Relaxed structures: B3AlP2As2

Films of B3AlP2As2 with (010) faces were cut to different thicknesses. Each has the bulk's composition, and bare surfaces. Indices refer to the conventional cell of the ordered crystal (Cm). The in-plane lattice was held at the bulk's, and all atoms relaxed.

The (010) surface of B3AlP2As2 (Cm), 3.4 Å film, relaxed in PBEsol (VASP):
16
Lattice="6.0774 -0.0029 0 -1.8853 11.2665 0 0 0 14.7012" pbc="T T F"
As 2.862 2.213 5.981
As 0.705 4.945 6.027
P 3.23 10.147 6.561
B 1.135 3.064 6.689
Al 3.228 0.116 7.105
B 4.293 2.841 7.2
B -0.769 5.687 7.248
P -1.059 7.594 7.234
B 0.173 0.054 7.453
P -0.117 1.96 7.467
B 3.351 8.474 7.501
Al 2.286 5.749 7.597
B 0.192 8.698 8.012
P 4.172 4.513 8.14
As 1.92 7.847 8.72
As -0.238 10.578 8.674

The (010) surface of B3AlP2As2 (Cm), 5.1 Å film, relaxed in PBEsol (VASP):
24
Lattice="6.0774 -0.0029 0 -1.8853 11.2665 0 0 0 16.4025" pbc="T T F"
As 0.54 4.688 6.078
As 3.006 2.503 6.393
P 3.575 10.425 6.398
Al 3.357 0.132 6.604
P -1.018 7.606 6.568
B 3.447 8.576 6.967
B -0.84 5.745 7.098
B 1.196 3.101 7.267
P -0.127 1.985 8.201
B 4.165 2.735 8.201
P 4.056 4.694 8.201
Al 1.705 5.261 8.201
As 1.981 7.769 8.201
B -0.123 8.362 8.201
As -0.047 10.408 8.201
B 4.1 11.214 8.201
B 1.196 3.101 9.136
B -0.84 5.745 9.305
B 3.447 8.576 9.435
Al 3.357 0.132 9.799
P -1.018 7.606 9.834
As 3.006 2.503 10.01
P 3.575 10.425 10.004
As 0.54 4.688 10.324

The (010) surface of B3AlP2As2 (Cm), 6.8 Å film, relaxed in PBEsol (VASP):
32
Lattice="6.0774 -0.0029 0 -1.8853 11.2665 0 0 0 18.1037" pbc="T T F"
As 0.599 4.701 5.931
P 3.551 10.472 6.369
As 3.051 2.574 6.469
P -1.003 7.595 6.601
Al 3.367 0.177 6.737
B -0.896 5.673 6.945
B 3.458 8.614 6.933
B 1.058 2.987 6.97
Al 1.998 5.413 7.831
B 5.991 0.019 8.134
As 2.033 7.828 8.123
B -0.041 8.34 8.181
As -0.085 10.406 8.213
P -0.049 2.036 8.257
B 4.187 2.829 8.303
P 4.222 4.813 8.332
P -0.991 7.67 9.847
B 3.244 8.462 9.801
P 3.279 10.446 9.772
B 0.902 2.707 9.922
As 0.858 4.773 9.891
As 2.975 2.195 9.981
B 5.048 5.652 9.969
Al 1.055 11.046 10.272
B 0.116 8.621 11.134
B 0.047 0.04 11.159
B 4.401 2.98 11.17
Al 2.424 5.81 11.367
P -0.06 1.961 11.502
As 2.108 8.208 11.635
P 4.494 4.839 11.735
As -0.343 10.335 12.173

The (010) surface of B3AlP2As2 (Cm), 8.5 Å film, relaxed in PBEsol (VASP):
40
Lattice="6.0774 -0.0029 0 -1.8853 11.2665 0 0 0 19.805" pbc="T T F"
As 0.636 4.721 5.955
As 3.041 2.577 6.393
P 3.553 10.484 6.413
Al 3.35 0.183 6.626
P -0.969 7.619 6.611
B -0.87 5.708 6.933
B 1.071 2.976 6.959
B 3.482 8.633 6.975
Al 1.982 5.451 7.892
As -0.079 10.39 8.059
B 4.169 2.849 8.235
As 2.058 7.863 8.196
B -0.04 8.338 8.241
B 4.135 11.257 8.207
P -0.058 2.023 8.253
P 4.209 4.818 8.267
As 3.034 2.291 9.902
B 0.883 2.697 9.902
As 0.822 4.778 9.902
B 4.993 5.647 9.902
P -0.965 7.662 9.902
B 3.273 8.479 9.902
P 3.392 10.484 9.902
Al 1.211 11.175 9.902
P 4.209 4.818 11.538
P -0.058 2.023 11.552
B 4.169 2.849 11.57
As 2.058 7.863 11.609
B -0.04 8.338 11.564
B 4.135 11.257 11.598
As -0.079 10.39 11.746
Al 1.982 5.451 11.912
B 1.071 2.976 12.846
B 3.482 8.633 12.83
B -0.87 5.708 12.872
Al 3.35 0.183 13.179
P -0.969 7.619 13.194
As 3.041 2.577 13.411
P 3.553 10.484 13.392
As 0.636 4.721 13.85
